Orthorhombic Ge2Sc3BiSe4Te4 from first principles

Ge2Sc3BiSe4Te4 was derived from GeSb2Se2Te2 (Pmm2; itself made from GeSb2Te4 by substitution) by replacing Sb by Sc, then replacing 25% of the Sc by Bi in an ordered pattern.

Method
VASP relaxed the cell in PBE, with PBE PAW potentials (Sc_sv, Ge_d, Se, Te, Bi_d), a 500 eV cutoff, Gaussian smearing of 0.1 eV. A copy was also relaxed with the machine-learned potential MACE-MPA-0.

Computing times, on virtual CPUs of a shared server
Method | k-points | One run
PBE (VASP) | 6×6×3 | 4.7 min on 4 CPUs
MACE-MPA-0 | n/a | under 1 s on 1 CPU
One run is the wall time to compute the 14-atom cell from scratch, at fixed geometry with those k-points, plus any analysis of its bands, orbitals and charges, which differs between methods.

A machine-learned potential finds that this structure, once disturbed, distorts and gains at least 6 meV per atom.

Structure
The crystal is orthorhombic, Pmm2 (No. 25), with a = 5.723 Å, b = 5.856 Å, c = 11.837 Å. Its sites are Ge 1a (0, 0, 0.9643), 1d (1/2, 1/2, 0.5125); Se 1b (0, 1/2, 0.0130), 1a (0, 0, 0.7563), 1b (0, 1/2, 0.4785), 1c (1/2, 0, 0.5276); Bi 1a (0, 0, 0.4851); Sc 1c (1/2, 0, 0.7568), 1d (1/2, 1/2, 0.0067), 1b (0, 1/2, 0.2441); Te 1a (0, 0, 0.2409), 1d (1/2, 1/2, 0.2510), 1c (1/2, 0, 0.0048), 1d (1/2, 1/2, 0.7584). Bi has 4 Se at 2.91 to 2.93 and 1 Te at 2.89 Å.

Properties
Property | PBE | MACE-MPA-0
Formation energy (eV/atom) | −0.754 | −0.789
Volume per atom (Å³) | 28.33 | 28.05

It has no band gap in PBE.

Stability
At 0 K, MACE-MPA-0 finds it unstable, with imaginary vibration at the zone centre (down to 85i cm⁻¹).